Relaxed structures: SI

In SI, every S atom was replaced by Se or Te. Each began in the structure of SI, and the atoms and the lattice relaxed within its symmetry.

SeI (Aea2), relaxed in r2SCAN+D3(BJ) (VASP):
{"group": "Aea2", "cell": {"a": 15.54, "b": 6.782, "c": 5.286}, "sites": [["I", "8b", 0.1679, 0.4343, 0.5163], ["Se", "8b", 0.0462, 0.3706, 0.1842]]}

SeI (Aea2), relaxed in rev-vdW-DF2 (VASP):
{"group": "Aea2", "cell": {"a": 15.758, "b": 6.619, "c": 5.063}, "sites": [["I", "8b", 0.17, 0.4365, 0.5248], ["Se", "8b", 0.0461, 0.3631, 0.1757]]}

TeI (Aea2), relaxed in r2SCAN+D3(BJ) (VASP):
{"group": "Aea2", "cell": {"a": 18.718, "b": 7.272, "c": 4.485}, "sites": [["I", "8b", 0.1653, 0.4963, 0.5244], ["Te", "8b", 0.0486, 0.3482, 0.1761]]}

TeI (Aea2), relaxed in rev-vdW-DF2 (VASP):
{"group": "Aea2", "cell": {"a": 18.765, "b": 7.275, "c": 4.378}, "sites": [["I", "8b", 0.165, 0.4982, 0.5446], ["Te", "8b", 0.0484, 0.3402, 0.1559]]}
